Relaxed structures from a DFT study of Mg on C's site in C (Fd-3m)

They can include metastable forms and reference structures, such as a clean host or a free molecule. Learned potentials proposed many of the starting structures, and made any amorphous part.

A periodic cell (C279Mg, charge +1, atomic moments summing to 2.2 μB), relaxed in r2SCAN:
280
Lattice="0 -7.1195 10.6792 -7.1195 -10.6792 0 10.6792 0 -7.1195" pbc="T T T"
Mg 4.008 -10.236 -6.673
C 9.315 -1.364 -6.686
C 4.892 -7.554 -5.787
C 6.676 -5.781 -5.785
C 8.452 -4.007 -5.784
C 8.444 -0.443 -5.787
C 2.928 -9.158 -5.599
C 2.196 -10.223 -4.866
C 3.993 -8.425 -4.866
C 5.784 -6.671 -4.894
C 7.564 -4.894 -4.893
C 5.783 -3.115 -4.894
C 9.344 -3.117 -4.894
C 7.562 -1.336 -4.894
C 3.117 -11.122 -3.995
C 1.302 -9.338 -3.971
C 4.891 -9.346 -3.996
C 6.673 -7.565 -4.006
C 3.108 -7.53 -3.971
C 4.894 -5.779 -4.002
C 6.675 -4.003 -4.005
C 4.894 -2.225 -4.004
C 8.455 -2.224 -4.005
C 6.672 -0.445 -4.002
C 2.224 -12.014 -3.112
C 0.43 -10.234 -3.099
C 4.004 -10.233 -3.109
C 5.783 -8.453 -3.114
C 2.218 -8.447 -3.1
C 0.445 -6.671 -3.112
C 4.003 -6.658 -3.1
C 7.563 -6.675 -3.116
C 2.226 -4.89 -3.111
C 5.785 -4.891 -3.115
C 4.005 -3.113 -3.113
C 7.565 -3.114 -3.115
C 5.785 -1.337 -3.114
C 3.115 -12.906 -2.222
C -2.221 -11.124 -2.226
C 1.332 -11.124 -2.22
C 4.896 -11.124 -2.222
C -0.452 -9.342 -2.216
C 3.112 -9.342 -2.219
C 1.331 -7.559 -2.215
C 4.891 -7.561 -2.223
C -0.444 -5.783 -2.224
C 3.114 -5.776 -2.215
C 6.673 -5.784 -2.227
C 1.335 -4.005 -2.225
C 4.895 -4.003 -2.223
C 8.455 -4.004 -2.227
C 3.115 -2.223 -2.223
C 6.677 -2.225 -2.225
C 2.223 -13.794 -1.335
C 0.446 -12.015 -1.332
C 4.004 -12.011 -1.337
C -1.336 -10.234 -1.331
C 2.223 -10.233 -1.332
C 5.784 -10.233 -1.334
C 0.443 -8.452 -1.329
C 4.002 -8.453 -1.333
C 7.561 -8.454 -1.339
C -3.101 -8.448 -1.339
C -1.331 -6.671 -1.334
C 2.224 -6.671 -1.329
C 5.78 -6.674 -1.338
C 0.447 -4.895 -1.334
C 4.005 -4.891 -1.33
C 7.565 -4.894 -1.338
C 2.226 -3.115 -1.333
C 5.788 -3.115 -1.335
C 4.008 -1.335 -1.334
C 4.896 -12.896 -0.453
C 6.665 -7.565 -0.454
C -3.972 -7.531 -0.45
C 8.452 -5.785 -0.451
C 3.115 -14.683 -0.449
C 1.335 -12.905 -0.444
C -3.994 -11.121 -0.441
C -0.444 -11.124 -0.443
C 3.113 -11.123 -0.445
C -2.22 -9.342 -0.443
C 1.334 -9.343 -0.442
C 4.891 -9.344 -0.446
C -0.444 -7.562 -0.442
C 3.113 -7.563 -0.442
C -2.217 -5.776 -0.446
C 1.335 -5.784 -0.441
C 4.894 -5.785 -0.444
C -0.444 -4.008 -0.446
C 3.118 -4.006 -0.441
C 6.677 -4.006 -0.446
C 1.334 -2.234 -0.441
C 4.9 -2.227 -0.444
C 0.447 -13.796 0.445
C 4.005 -13.779 0.429
C -1.331 -12.016 0.446
C 2.224 -12.012 0.445
C 5.784 -12.01 0.442
C -3.108 -10.234 0.447
C 0.445 -10.234 0.446
C 4.002 -10.234 0.444
C -1.332 -8.452 0.448
C 2.224 -8.454 0.447
C 5.779 -8.456 0.441
C -4.867 -8.425 0.434
C -3.1 -6.659 0.445
C 0.446 -6.674 0.448
C 4.005 -6.675 0.446
C 7.55 -6.676 0.428
C -1.331 -4.893 0.446
C 2.227 -4.897 0.448
C 5.789 -4.899 0.444
C 9.344 -4.895 0.442
C 0.447 -3.12 0.446
C 4.022 -3.129 0.447
C 2.255 -1.364 0.458
C 1.336 -14.685 1.335
C -3.97 -12.938 1.342
C -0.442 -12.906 1.336
C 3.114 -12.9 1.332
C -2.217 -11.126 1.338
C 1.335 -11.123 1.335
C 4.892 -11.123 1.333
C -3.995 -9.346 1.333
C -0.443 -9.343 1.336
C 3.114 -9.344 1.335
C 6.665 -9.349 1.33
C -2.221 -7.561 1.336
C 1.335 -7.564 1.336
C 4.892 -7.566 1.334
C 8.421 -7.571 1.301
C -0.444 -5.785 1.337
C 3.116 -5.787 1.337
C 6.673 -5.788 1.332
C 10.237 -5.787 1.324
C 1.338 -4.011 1.338
C 4.904 -4.014 1.336
C -0.442 -2.235 1.333
C -5.597 -11.312 1.523
C 4.016 -15.545 2.195
C -1.33 -13.798 2.224
C 2.224 -13.792 2.224
C -3.1 -12.021 2.231
C 0.446 -12.013 2.224
C 4.003 -12.012 2.223
C -1.331 -10.233 2.226
C 2.224 -10.233 2.225
C 5.779 -10.237 2.223
C -3.113 -8.454 2.226
C 0.446 -8.454 2.225
C 4.003 -8.455 2.224
C 7.55 -8.462 2.218
C -1.333 -6.674 2.226
C 2.226 -6.676 2.226
C 5.783 -6.677 2.223
C 9.316 -6.686 2.195
C 0.446 -4.898 2.227
C 4.009 -4.901 2.226
C 7.564 -4.896 2.223
C 2.233 -3.13 2.232
C -6.663 -12.044 2.255
C -4.866 -10.246 2.254
C 1.326 -16.467 3.116
C -0.445 -14.684 3.115
C 3.117 -14.674 3.116
C -5.778 -12.938 3.148
C -2.216 -12.908 3.118
C 1.333 -12.9 3.114
C 4.893 -12.9 3.113
C -3.971 -11.13 3.148
C -0.443 -11.123 3.115
C 3.114 -11.122 3.114
C 6.665 -11.131 3.113
C 8.421 -9.377 3.108
C -2.221 -9.344 3.117
C 1.336 -9.344 3.114
C 4.892 -9.345 3.114
C -0.443 -7.564 3.115
C 3.115 -7.566 3.115
C 6.669 -7.568 3.112
C -2.225 -5.786 3.115
C 1.336 -5.787 3.116
C 4.896 -5.788 3.115
C -0.445 -4.009 3.118
C 3.12 -4.014 3.119
C -1.335 -15.575 4.003
C 2.196 -15.545 4.014
C -3.111 -13.797 4.005
C 0.432 -13.78 4.004
C 4.003 -13.788 4.005
C -4.888 -12.02 4.018
C -1.334 -12.012 4.006
C 2.224 -12.011 4.004
C 5.781 -12.015 4.005
C -3.101 -10.234 4.018
C 0.446 -10.233 4.004
C 4.004 -10.234 4.004
C 7.549 -10.249 4.005
C -1.333 -8.454 4.004
C 2.226 -8.455 4.004
C 5.782 -8.457 4.004
C 0.446 -6.676 4.005
C 4.006 -6.678 4.004
C 7.559 -6.676 4.003
C -1.336 -4.897 4.005
C 2.227 -4.901 4.007
C 0.446 -3.131 4.02
C -0.448 -16.463 4.894
C -2.223 -14.685 4.894
C 1.303 -14.651 4.901
C -3.999 -12.908 4.9
C -0.451 -12.899 4.894
C 3.113 -12.897 4.896
C -2.218 -11.124 4.901
C 1.335 -11.122 4.894
C 4.893 -11.123 4.895
C -4.005 -9.344 4.895
C -0.444 -9.345 4.893
C 3.115 -9.344 4.893
C 6.67 -9.347 4.894
C -2.226 -7.565 4.891
C 1.336 -7.566 4.893
C 4.895 -7.566 4.894
C -0.445 -5.786 4.894
C 3.117 -5.788 4.894
C 1.337 -4.014 4.902
C -3.111 -15.575 5.781
C 0.432 -15.568 5.79
C -4.892 -13.795 5.784
C -1.337 -13.792 5.785
C 2.219 -13.779 5.791
C -3.112 -12.015 5.787
C 0.443 -12.014 5.782
C 4.004 -12.01 5.787
C -1.331 -10.236 5.784
C 2.226 -10.233 5.783
C 0.446 -8.456 5.781
C 4.005 -8.456 5.783
C -1.336 -6.676 5.781
C 2.227 -6.677 5.782
C 5.787 -6.675 5.781
C 0.445 -4.899 5.786
C -2.216 -16.463 6.667
C -3.999 -14.682 6.668
C -0.45 -14.679 6.678
C -2.225 -12.905 6.675
C 1.332 -12.896 6.679
C -4.005 -11.123 6.673
C -0.444 -11.131 6.668
C 3.114 -11.121 6.676
C -2.229 -9.348 6.666
C 1.336 -9.346 6.671
C -0.447 -7.567 6.667
C 3.118 -7.565 6.671
C 1.337 -5.786 6.67
C -3.099 -17.354 7.55
C -1.341 -8.461 7.549
C -4.888 -15.569 7.551
C -1.334 -15.572 7.565
C -3.113 -13.793 7.564
C -1.335 -12.017 7.562
C -3.117 -10.235 7.561
C 0.446 -10.248 7.551
C 2.226 -8.455 7.563
C 0.445 -6.676 7.558
C -3.971 -16.458 8.422
C -5.779 -14.651 8.42
C -4.003 -12.898 8.449
C -2.228 -11.13 8.449
C -0.451 -9.377 8.421
C 1.333 -7.562 8.445
C -2.218 -14.679 8.453
C -4.866 -17.342 9.316
C -4.89 -13.781 9.338
C -3.115 -12.014 9.342
C -1.341 -10.248 9.338
C 0.434 -8.483 9.316
C -5.599 -16.277 10.048
C -0.632 -7.751 10.048

A periodic cell (C127Mg, charge +2, net moment 2 μB), relaxed in HSE06:
128
Lattice="7.1195 -7.1195 0 7.1195 0 7.1195 0 -7.1195 7.1195" pbc="T T T"
C 4.867 -3.979 1.345
C 3.139 -2.249 1.344
C 6.476 -5.592 1.525
C 1.534 -0.648 1.54
C 5.768 -6.673 2.239
C 3.996 -4.894 2.224
C 2.225 -3.124 2.227
C 7.57 -8.484 2.25
C 6.68 -7.563 3.125
C 4.868 -5.774 3.139
C 8.454 -5.791 3.123
C 3.113 -4.005 3.112
C 6.655 -3.982 3.136
C 1.339 -2.251 3.141
C 4.894 -2.224 3.114
C 3.142 -0.452 3.14
C 7.56 -10.235 4.003
C 5.782 -8.456 4.004
C 9.347 -8.458 4.012
C 4.005 -6.681 4.001
C 7.564 -6.676 4.009
C 2.225 -4.892 3.993
C 5.782 -4.895 4.011
C 4.003 -3.115 4.002
C 6.676 -9.343 4.893
C 4.898 -7.564 4.894
C 8.455 -7.566 4.898
C 3.14 -5.775 4.868
C 6.676 -5.786 4.897
C 10.233 -5.786 4.894
C 1.34 -3.977 4.867
C 4.894 -4.003 4.893
C 8.455 -4.007 4.894
C 3.114 -2.223 4.895
C 6.659 -2.246 4.871
C 4.867 -0.451 4.868
C 7.57 -11.987 5.752
C 5.783 -10.233 5.781
C 9.347 -10.225 5.779
C 4.007 -8.456 5.781
C 7.562 -8.454 5.784
C 11.115 -8.456 5.781
C 2.25 -6.671 5.756
C 5.785 -6.675 5.785
C 9.341 -6.674 5.783
C 4.015 -4.891 5.779
C 7.564 -4.896 5.784
C 5.781 -3.123 5.782
C 1.535 -5.577 6.468
C 6.481 -0.625 6.492
C 6.68 -11.113 6.674
C 4.898 -9.343 6.672
C 8.456 -9.339 6.671
C 3.127 -7.562 6.674
C 6.676 -7.564 6.673
C 10.227 -7.565 6.672
C 4.9 -5.784 6.673
C 8.454 -5.786 6.673
C 12.001 -5.789 6.675
C 3.142 -3.978 6.665
C 6.676 -4.008 6.672
C 10.233 -4.008 6.673
C 4.868 -2.249 6.666
C 8.452 -2.234 6.676
Mg 7.611 -13.8 7.555
C 5.769 -11.999 7.563
C 9.373 -11.988 7.554
C 4.005 -10.236 7.555
C 7.564 -10.228 7.561
C 11.124 -10.233 7.565
C 2.25 -8.479 7.565
C 5.785 -8.453 7.562
C 9.342 -8.454 7.563
C 12.878 -8.479 7.555
C 4.012 -6.676 7.562
C 7.562 -6.674 7.562
C 11.117 -6.676 7.562
C 5.786 -4.895 7.562
C 9.341 -4.896 7.562
C 7.564 -3.121 7.563
C 8.454 -11.114 8.446
C 12.001 -7.563 8.448
C 3.128 -5.789 8.448
C 6.678 -2.235 8.448
C 6.675 -9.34 8.452
C 10.233 -9.343 8.451
C 4.9 -7.565 8.453
C 8.454 -7.564 8.451
C 6.675 -5.785 8.452
C 10.228 -5.785 8.451
C 4.896 -4.007 8.451
C 8.455 -4.009 8.453
C 11.125 -12.013 9.344
C 5.782 -10.226 9.342
C 9.344 -10.232 9.342
C 12.902 -10.236 9.342
C 4.014 -8.458 9.346
C 7.564 -8.453 9.34
C 11.121 -8.456 9.343
C 5.786 -6.675 9.341
C 9.341 -6.675 9.341
C 7.562 -4.895 9.341
C 9.374 -13.803 9.369
C 7.57 -12.006 9.35
C 10.234 -11.125 10.231
C 8.454 -9.343 10.23
C 12.015 -9.345 10.231
C 6.676 -7.565 10.228
C 10.233 -7.564 10.23
C 4.897 -5.786 10.231
C 8.455 -5.784 10.227
C 6.674 -4.006 10.231
C 11.123 -13.791 11.124
C 9.344 -12.014 11.124
C 12.902 -12.014 11.121
C 7.573 -10.236 11.121
C 11.122 -10.234 11.122
C 5.781 -8.455 11.114
C 9.344 -8.455 11.12
C 7.564 -6.674 11.116
C 12.014 -11.125 12.012
C 10.233 -9.344 12.013
C 8.452 -7.561 12.002
C 6.678 -5.789 12.002
C 12.878 -13.802 12.877
C 11.121 -12.014 12.901
C 9.344 -10.237 12.902
C 7.565 -8.47 12.887

A periodic cell (C127Mg, charge +1, net moment 3 μB), relaxed in HSE06:
128
Lattice="7.1195 -7.1195 0 7.1195 0 7.1195 0 -7.1195 7.1195" pbc="T T T"
C 4.872 -3.982 1.334
C 3.139 -2.249 1.337
C 6.497 -5.608 1.51
C 1.528 -0.64 1.527
C 5.758 -6.666 2.248
C 3.996 -4.894 2.224
C 2.226 -3.123 2.226
C 7.572 -8.483 2.251
C 6.678 -7.562 3.121
C 4.873 -5.784 3.135
C 8.452 -5.787 3.121
C 3.115 -4.006 3.111
C 6.671 -3.983 3.135
C 1.337 -2.249 3.137
C 4.897 -2.225 3.112
C 3.139 -0.449 3.136
C 7.562 -10.234 4.002
C 5.783 -8.455 4.003
C 9.345 -8.457 4.011
C 4.004 -6.677 4.002
C 7.563 -6.675 4.008
C 2.226 -4.892 3.994
C 5.782 -4.894 4.01
C 4.004 -3.115 4.003
C 6.675 -9.343 4.893
C 4.897 -7.564 4.893
C 8.455 -7.565 4.897
C 3.139 -5.781 4.868
C 6.675 -5.785 4.897
C 10.234 -5.785 4.893
C 1.336 -3.981 4.868
C 4.897 -4.006 4.893
C 8.455 -4.007 4.894
C 3.115 -2.224 4.894
C 6.671 -2.247 4.87
C 4.873 -0.446 4.87
C 7.572 -11.987 5.755
C 5.783 -10.232 5.782
C 9.345 -10.227 5.779
C 4.006 -8.455 5.781
C 7.563 -8.454 5.784
C 11.116 -8.456 5.78
C 2.25 -6.667 5.756
C 5.785 -6.675 5.784
C 9.343 -6.675 5.783
C 4.012 -4.892 5.779
C 7.564 -4.896 5.784
C 5.782 -3.122 5.78
C 1.526 -5.592 6.479
C 6.497 -0.622 6.495
C 6.677 -11.116 6.675
C 4.896 -9.343 6.673
C 8.456 -9.341 6.672
C 3.125 -7.562 6.675
C 6.676 -7.564 6.673
C 10.231 -7.565 6.673
C 4.899 -5.784 6.672
C 8.455 -5.786 6.672
C 12.007 -5.787 6.675
C 3.139 -3.981 6.668
C 6.675 -4.009 6.672
C 10.234 -4.006 6.673
C 4.872 -2.248 6.67
C 8.452 -2.234 6.675
Mg 7.59 -13.796 7.564
C 5.758 -11.989 7.571
C 9.369 -11.988 7.555
C 4.003 -10.235 7.56
C 7.563 -10.229 7.562
C 11.123 -10.234 7.564
C 2.25 -8.481 7.57
C 5.785 -8.454 7.561
C 9.342 -8.454 7.563
C 12.878 -8.48 7.553
C 4.01 -6.675 7.562
C 7.563 -6.674 7.562
C 11.119 -6.675 7.562
C 5.785 -4.896 7.563
C 9.342 -4.896 7.561
C 7.563 -3.121 7.562
C 8.452 -11.115 8.45
C 12.007 -7.562 8.449
C 3.125 -5.788 8.449
C 6.678 -2.234 8.449
C 6.675 -9.341 8.452
C 10.234 -9.343 8.452
C 4.9 -7.565 8.452
C 8.455 -7.564 8.451
C 6.675 -5.786 8.452
C 10.231 -5.785 8.452
C 4.896 -4.006 8.452
C 8.455 -4.009 8.452
C 11.125 -12.014 9.343
C 5.782 -10.227 9.343
C 9.344 -10.232 9.342
C 12.903 -10.236 9.342
C 4.013 -8.457 9.345
C 7.564 -8.453 9.34
C 11.122 -8.455 9.343
C 5.785 -6.675 9.341
C 9.342 -6.675 9.341
C 7.563 -4.896 9.341
C 9.37 -13.802 9.368
C 7.556 -11.99 9.366
C 10.235 -11.125 10.231
C 8.454 -9.343 10.231
C 12.015 -9.345 10.231
C 6.675 -7.565 10.228
C 10.234 -7.564 10.23
C 4.896 -5.785 10.231
C 8.455 -5.784 10.228
C 6.675 -4.006 10.231
C 11.123 -13.793 11.122
C 9.344 -12.014 11.123
C 12.903 -12.014 11.121
C 7.566 -10.235 11.122
C 11.123 -10.234 11.122
C 5.781 -8.456 11.114
C 9.344 -8.455 11.12
C 7.563 -6.674 11.116
C 12.015 -11.125 12.012
C 10.234 -9.344 12.013
C 8.452 -7.562 12.003
C 6.678 -5.788 12.003
C 12.877 -13.803 12.876
C 11.122 -12.014 12.901
C 9.343 -10.237 12.902
C 7.556 -8.479 12.877

A periodic cell (C127Mg, net moment 2 μB), relaxed in HSE06:
128
Lattice="7.1195 -7.1195 0 7.1195 0 7.1195 0 -7.1195 7.1195" pbc="T T T"
C 4.874 -3.983 1.332
C 3.137 -2.246 1.33
C 6.483 -5.595 1.525
C 1.49 -0.609 1.5
C 3.998 -4.893 2.225
C 2.227 -3.121 2.225
C 7.588 -8.485 2.254
C 5.76 -6.667 2.251
C 6.682 -7.567 3.121
C 4.874 -5.786 3.136
C 8.456 -5.791 3.119
C 3.114 -4.005 3.111
C 6.675 -3.983 3.135
C 1.332 -2.249 3.137
C 4.896 -2.224 3.11
C 3.138 -0.442 3.135
C 7.568 -10.235 4.002
C 5.785 -8.455 4.005
C 9.347 -8.457 4.009
C 4.005 -6.675 4.002
C 7.565 -6.675 4.007
C 2.227 -4.892 3.995
C 5.782 -4.893 4.011
C 4.005 -3.115 4.003
C 6.678 -9.344 4.892
C 4.897 -7.564 4.894
C 8.457 -7.566 4.896
C 3.138 -5.788 4.87
C 6.676 -5.785 4.897
C 10.235 -5.786 4.893
C 1.332 -3.981 4.868
C 4.897 -4.007 4.895
C 8.457 -4.007 4.894
C 3.114 -2.224 4.894
C 6.675 -2.247 4.87
C 4.873 -0.444 4.868
C 7.588 -11.984 5.751
C 5.786 -10.232 5.783
C 9.346 -10.229 5.779
C 4.004 -8.453 5.784
C 7.564 -8.454 5.784
C 11.117 -8.457 5.779
C 2.25 -6.653 5.756
C 5.785 -6.675 5.785
C 9.344 -6.675 5.783
C 4.011 -4.893 5.78
C 7.565 -4.896 5.784
C 5.783 -3.122 5.78
C 1.49 -5.621 6.505
C 6.483 -0.634 6.48
C 6.682 -11.117 6.67
C 4.896 -9.343 6.673
C 8.457 -9.342 6.671
C 3.118 -7.561 6.676
C 6.677 -7.564 6.673
C 10.233 -7.565 6.672
C 4.898 -5.784 6.673
C 8.456 -5.785 6.673
C 12.009 -5.787 6.675
C 3.137 -3.984 6.675
C 6.676 -4.008 6.673
C 10.236 -4.006 6.673
C 4.874 -2.248 6.672
C 8.456 -2.23 6.679
C 9.368 -11.991 7.54
Mg 7.535 -13.794 7.562
C 5.762 -11.989 7.57
C 4.005 -10.235 7.563
C 7.565 -10.231 7.561
C 11.125 -10.234 7.562
C 2.248 -8.478 7.584
C 5.785 -8.454 7.561
C 9.343 -8.454 7.563
C 12.882 -8.48 7.554
C 4.006 -6.675 7.562
C 7.565 -6.675 7.562
C 11.121 -6.675 7.562
C 5.785 -4.896 7.563
C 9.343 -4.896 7.562
C 7.565 -3.119 7.563
C 8.456 -11.119 8.445
C 12.009 -7.563 8.45
C 3.118 -5.789 8.448
C 6.676 -9.341 8.451
C 10.236 -9.344 8.451
C 4.898 -7.565 8.452
C 8.456 -7.564 8.452
C 6.676 -5.785 8.452
C 10.233 -5.784 8.452
C 4.896 -4.006 8.452
C 8.457 -4.007 8.453
C 6.683 -2.232 8.454
C 11.123 -12.017 9.34
C 5.783 -10.227 9.344
C 9.344 -10.234 9.341
C 12.905 -10.237 9.341
C 4.011 -8.456 9.344
C 7.565 -8.454 9.34
C 11.123 -8.455 9.343
C 5.785 -6.675 9.34
C 9.344 -6.674 9.341
C 7.564 -4.896 9.341
C 9.369 -13.816 9.368
C 7.56 -11.992 9.365
C 10.235 -11.125 10.231
C 8.457 -9.343 10.231
C 12.018 -9.345 10.231
C 6.676 -7.564 10.228
C 10.236 -7.564 10.231
C 4.897 -5.785 10.23
C 8.457 -5.784 10.229
C 6.678 -4.005 10.232
C 11.125 -13.794 11.122
C 9.345 -12.015 11.122
C 12.904 -12.014 11.12
C 7.568 -10.235 11.122
C 11.124 -10.234 11.122
C 5.782 -8.456 11.113
C 9.345 -8.454 11.121
C 7.565 -6.674 11.117
C 12.017 -11.124 12.012
C 10.235 -9.344 12.014
C 8.457 -7.559 12.005
C 6.682 -5.783 12.003
C 12.88 -13.802 12.874
C 11.123 -12.014 12.901
C 9.344 -10.236 12.903
C 7.559 -8.477 12.878

A periodic cell (C127Mg, charge -1, net moment 1 μB), relaxed in HSE06:
128
Lattice="7.1195 -7.1195 0 7.1195 0 7.1195 0 -7.1195 7.1195" pbc="T T T"
C 4.874 -3.985 1.327
C 3.141 -2.248 1.324
C 6.484 -5.61 1.511
C 1.495 -0.602 1.491
C 7.599 -8.484 2.25
C 5.757 -6.663 2.249
C 3.997 -4.894 2.224
C 2.229 -3.121 2.224
C 6.685 -7.567 3.115
C 4.875 -5.791 3.134
C 8.459 -5.796 3.112
C 3.114 -4.008 3.111
C 6.677 -3.99 3.129
C 1.33 -2.249 3.135
C 4.898 -2.224 3.11
C 3.142 -0.439 3.134
C 7.572 -10.236 4.001
C 5.789 -8.455 4.001
C 9.349 -8.459 4.007
C 4.008 -6.674 3.999
C 7.567 -6.678 4.003
C 2.229 -4.895 3.997
C 5.784 -4.896 4.01
C 4.006 -3.117 4.002
C 6.679 -9.347 4.891
C 4.899 -7.567 4.892
C 8.459 -7.568 4.894
C 3.142 -5.795 4.869
C 6.679 -5.788 4.894
C 10.237 -5.787 4.891
C 1.33 -3.984 4.869
C 4.897 -4.008 4.894
C 8.458 -4.007 4.891
C 3.114 -2.226 4.893
C 6.678 -2.244 4.874
C 4.874 -0.441 4.869
C 7.599 -11.989 5.753
C 5.789 -10.237 5.784
C 9.349 -10.232 5.779
C 4.007 -8.454 5.785
C 7.566 -8.457 5.782
C 11.117 -8.459 5.779
C 5.787 -6.677 5.782
C 9.344 -6.676 5.782
C 2.256 -6.647 5.755
C 4.013 -4.896 5.78
C 7.566 -4.896 5.782
C 5.784 -3.124 5.781
C 1.495 -5.631 6.515
C 6.488 -0.619 6.498
C 6.686 -11.124 6.671
C 4.899 -9.347 6.672
C 8.459 -9.345 6.67
C 3.121 -7.563 6.675
C 6.678 -7.567 6.671
C 10.233 -7.567 6.671
C 4.901 -5.787 6.672
C 8.457 -5.786 6.671
C 12.01 -5.789 6.673
C 3.142 -3.985 6.679
C 6.678 -4.008 6.672
C 10.237 -4.006 6.672
C 4.874 -2.249 6.676
C 8.458 -2.226 6.68
C 9.377 -11.99 7.531
C 12.876 -8.484 7.545
Mg 7.554 -13.795 7.562
C 5.758 -11.99 7.575
C 4.008 -10.239 7.564
C 7.568 -10.236 7.561
C 11.128 -10.235 7.559
C 2.256 -8.481 7.591
C 5.788 -8.456 7.561
C 9.345 -8.457 7.562
C 4.009 -6.677 7.562
C 7.566 -6.676 7.562
C 11.12 -6.677 7.561
C 5.787 -4.897 7.562
C 9.344 -4.897 7.561
C 7.568 -3.117 7.562
C 8.459 -11.127 8.442
C 12.01 -7.566 8.449
C 3.121 -5.791 8.447
C 6.679 -9.345 8.451
C 10.237 -9.348 8.451
C 4.901 -7.567 8.452
C 8.457 -7.567 8.451
C 6.678 -5.786 8.452
C 10.233 -5.786 8.452
C 4.899 -4.007 8.452
C 8.459 -4.008 8.453
C 6.685 -2.229 8.451
C 11.126 -12.02 9.339
C 5.783 -10.229 9.342
C 9.344 -10.237 9.34
C 12.909 -10.236 9.339
C 4.012 -8.458 9.343
C 7.566 -8.457 9.341
C 11.124 -8.456 9.341
C 5.788 -6.677 9.341
C 9.345 -6.678 9.341
C 7.566 -4.897 9.341
C 9.377 -13.826 9.368
C 7.558 -12.002 9.357
C 10.237 -11.128 10.229
C 8.457 -9.347 10.232
C 12.019 -9.346 10.231
C 6.679 -7.566 10.229
C 10.237 -7.567 10.233
C 4.899 -5.787 10.231
C 8.459 -5.785 10.229
C 6.679 -4.006 10.232
C 11.127 -13.799 11.123
C 9.344 -12.018 11.12
C 12.909 -12.019 11.121
C 7.564 -10.237 11.121
C 11.125 -10.236 11.122
C 5.783 -8.457 11.114
C 9.343 -8.455 11.122
C 7.568 -6.676 11.12
C 12.02 -11.127 12.012
C 10.237 -9.344 12.013
C 8.459 -7.559 12.011
C 6.685 -5.787 12.009
C 12.876 -13.813 12.873
C 11.124 -12.017 12.901
C 9.344 -10.235 12.903
C 7.555 -8.471 12.885

A periodic cell (C127Mg, charge -2), relaxed in HSE06:
128
Lattice="7.1195 -7.1195 0 7.1195 0 7.1195 0 -7.1195 7.1195" pbc="T T T"
C 4.874 -3.983 1.322
C 3.136 -2.245 1.322
C 6.513 -5.62 1.497
C 1.498 -0.605 1.493
C 7.593 -8.478 2.246
C 5.759 -6.647 2.248
C 3.999 -4.893 2.225
C 2.226 -3.12 2.224
C 6.679 -7.561 3.112
C 4.874 -5.796 3.134
C 8.452 -5.787 3.113
C 3.113 -4.007 3.11
C 6.687 -3.983 3.134
C 1.325 -2.245 3.132
C 4.897 -2.223 3.11
C 3.136 -0.434 3.133
C 7.57 -10.234 4.003
C 5.788 -8.452 4.002
C 9.345 -8.456 4.007
C 4.004 -6.67 4.002
C 7.564 -6.675 4.002
C 2.226 -4.893 3.998
C 5.781 -4.893 4.008
C 4.003 -3.115 4.003
C 6.677 -9.345 4.892
C 4.896 -7.564 4.892
C 8.456 -7.564 4.894
C 3.136 -5.796 4.872
C 6.676 -5.784 4.893
C 10.236 -5.785 4.892
C 1.325 -3.985 4.872
C 4.897 -4.007 4.895
C 8.456 -4.005 4.892
C 3.113 -2.223 4.894
C 6.686 -2.247 4.87
C 4.874 -0.434 4.871
C 7.593 -11.991 5.759
C 5.787 -10.235 5.785
C 9.345 -10.23 5.78
C 4.005 -8.452 5.785
C 7.564 -8.454 5.783
C 11.118 -8.457 5.78
C 5.785 -6.674 5.782
C 9.344 -6.675 5.783
C 2.249 -6.647 5.758
C 4.008 -4.893 5.78
C 7.564 -4.895 5.783
C 5.781 -3.12 5.78
C 1.498 -5.625 6.513
C 6.513 -0.61 6.508
C 6.679 -11.125 6.676
C 4.896 -9.345 6.673
C 8.456 -9.343 6.672
C 3.117 -7.562 6.675
C 6.675 -7.565 6.672
C 10.235 -7.565 6.672
C 4.897 -5.785 6.672
C 8.456 -5.785 6.672
C 12.017 -5.789 6.676
C 3.136 -3.985 6.683
C 6.675 -4.006 6.672
C 10.236 -4.005 6.673
C 4.874 -2.247 6.683
C 8.453 -2.225 6.675
C 9.369 -11.99 7.534
C 12.878 -8.481 7.534
Mg 7.555 -13.794 7.562
C 5.759 -11.989 7.59
C 4.003 -10.235 7.567
C 7.564 -10.235 7.563
C 11.123 -10.235 7.557
C 2.249 -8.479 7.59
C 5.785 -8.454 7.563
C 9.343 -8.454 7.562
C 4.004 -6.675 7.562
C 7.564 -6.675 7.562
C 11.124 -6.675 7.562
C 5.785 -4.896 7.562
C 9.343 -4.896 7.562
C 7.564 -3.115 7.561
C 8.453 -11.124 8.45
C 12.016 -7.561 8.448
C 3.116 -5.788 8.449
C 6.679 -2.225 8.448
C 6.675 -9.344 8.453
C 10.236 -9.345 8.451
C 4.897 -7.565 8.452
C 8.456 -7.565 8.453
C 6.675 -5.785 8.452
C 10.234 -5.785 8.453
C 4.896 -4.005 8.452
C 8.456 -4.006 8.452
C 11.124 -12.017 9.339
C 5.782 -10.229 9.345
C 9.342 -10.235 9.339
C 12.907 -10.234 9.339
C 4.008 -8.456 9.344
C 7.564 -8.454 9.342
C 11.125 -8.452 9.339
C 5.784 -6.675 9.342
C 9.343 -6.674 9.342
C 7.564 -4.896 9.341
C 9.368 -13.822 9.366
C 7.537 -11.988 9.369
C 10.235 -11.126 10.231
C 8.456 -9.345 10.232
C 12.018 -9.343 10.23
C 6.675 -7.565 10.231
C 10.236 -7.564 10.232
C 4.896 -5.785 10.233
C 8.456 -5.785 10.231
C 6.677 -4.005 10.233
C 11.123 -13.8 11.122
C 9.342 -12.017 11.121
C 12.907 -12.017 11.123
C 7.56 -10.234 11.122
C 11.125 -10.234 11.122
C 5.781 -8.457 11.117
C 9.342 -8.452 11.122
C 7.564 -6.676 11.123
C 12.018 -11.126 12.014
C 10.235 -9.343 12.013
C 8.453 -7.562 12.012
C 6.68 -5.789 12.012
C 12.879 -13.822 12.876
C 11.125 -12.017 12.905
C 9.341 -10.234 12.904
C 7.537 -8.482 12.875
